Crystal record: Hf3ZrSe4H8 (R3m)

Hf3ZrSe4H8 was modelled from HfSeH2 (R3m) by replacing 25% of the Hf by Zr in an ordered pattern.

The geometry is from HSE06 (our DFT code, 420 eV cutoff) under symmetry constraints. Single-point runs followed with G0W0@PBEsol (VASP).

Computing times, on virtual CPUs of a shared AMD EPYC server
Method | k-points | One run
HSE06 (our DFT code) | 5×5×5 | 98 s on 4 CPUs
HSE06 (VASP) | 3×3×3 | not given
r2SCAN (our DFT code) | 5×5×5 | 64 s on 1 CPU
TASK (GPAW) | 5×5×5 | not given
TASK (GPAW, second run) | 5×5×5 | not given
r2SCAN0 (our DFT code) | 3×3×3 | 66 s on 2 CPUs
G0W0@PBEsol (VASP) | 2×2×2 | not given
evGW0@r2SCAN (VASP) | 2×2×2 | not given
RPA@r2SCAN (VASP) | n/a | not given
One run is the wall time to compute the 16-atom cell from scratch, at fixed geometry with those k-points, plus any analysis of its bands, orbitals and charges, which differs between methods. Semilocal runs correct the energies, forces and stresses of HSE06 (VASP) for a coarse k-mesh, and a single run's time leaves them out. The RPA's time for a cell covers about twenty starts of its program, on the primitive cell and several k-meshes, which count as one run.

The G0W0@PBEsol gap is rough, as its basis and k-mesh aren't fully converged.

Band gap (eV): HSE06 gives 1.07, G0W0@PBEsol gives 1.19
Formation energy (eV/atom): HSE06 gives −0.879
Volume per atom (Å³): HSE06 gives 11.98

In HSE06 the gap is indirect. The self-consistent evGW0@r2SCAN in the program VASP gives a band gap of 1.41 eV. AM05 in the program VASP disagrees on the band gap, giving 0.22 eV. PBEsol in our DFT code disagrees on the band gap, giving 0.22 eV.

At 0 K, PBEsol in our DFT code finds no imaginary vibration at the zone centre. The RPA's numerical error is about 5 meV per atom in a crystal with a clear gap and 15 in one without, or at times three times that, so it doesn't resolve smaller differences. Between two structures, the frozen 4f shell of Hf can add up to 5 meV per atom for each 1% by which their volumes differ. In RPA@r2SCAN (VASP), at the HSE06 geometry, this crystal's formation energy from the elements is −0.824 eV/atom, and its energy of mixing from HfSeH2 and ZrSeH2 in the R3m structure is −0.4 meV/atom.

The crystal is trigonal (R3m). Its primitive cell in fractional coordinates:
a, b, c = 6.087, 6.087, 6.087 Å; α, β, γ = 69.69°, 110.31°, 110.31°
H 0.3126 0.6874 0.6874
H 0.3141 0.1889 0.1889
H 0.8111 0.6859 0.1889
H 0.8111 0.1889 0.6859
H 0.1117 0.8883 0.3901
H 0.1117 0.3901 0.8883
H 0.6099 0.8883 0.8883
H 0.6108 0.3892 0.3892
Se 0.7968 0.2032 0.2032
Se 0.7968 0.7023 0.7023
Se 0.2977 0.2032 0.7023
Se 0.2977 0.7023 0.2032
Zr 0.9998 0.0002 0.0002
Hf 0 0.4999 0.4999
Hf 0.5001 0 0.4999
Hf 0.5001 0.4999 0